Ta2Ag (I4/mcm)

Ta2Ag was built from Ta2Ni (I4/mcm) by replacing Ni by Ag.

We optimised the atoms and lattice with plane-wave PBE in VASP, keeping the symmetry. For comparison we relaxed it with the machine-learned potential PET-OMat-S.

Computing times, on virtual CPUs of a shared server
Method | k-points | Work | Runs | Total CPU time
PBE (VASP) | 9×9×9 | 6 cells of 6 atoms, relaxed, some with phonons and elastic constants | 60 | 11 h
MS2 (VASP) | 9×9×9 | 6 cells of 6 atoms, fixed geometry | 19 | 2 h
PET-OMat-S | n/a | 6 cells of 6 atoms, relaxed, some with phonons and elastic constants | 54 | 0.4 min
This crystal was computed as one of a series. A total includes any relaxation, mostly from another method's geometry, and further runs for band edges, spin states, other properties or references, whose cells and meshes can differ.

The density of states is a broadened average over interpolated bands, and can be 20% or more from the value at the Fermi level itself.

The crystal is tetragonal, I4/mcm (No. 140), with a = 6.561 Å, c = 5.095 Å. Its sites are Ag 4a (0, 0, 1/4); Ta 8h (0.148, 0.352, 0).

Property | PBE | PET-OMat-S
Formation energy (eV/atom) | 0.500 | 0.482
Volume per atom (Å³) | 18.28 | 18.20
Bulk modulus (GPa) | n/a | 190
Density of states at E_F (states/eV per atom) | 0.80 | n/a
Highest phonon at Γ (cm⁻¹) | 315 | 302

It has no band gap in PBE, and the states at the Fermi level are mainly Ta d.

At 0 K, PBE finds it unstable, with imaginary vibration at the zone centre (down to 36i cm⁻¹). In PBE it is unstable against its elements.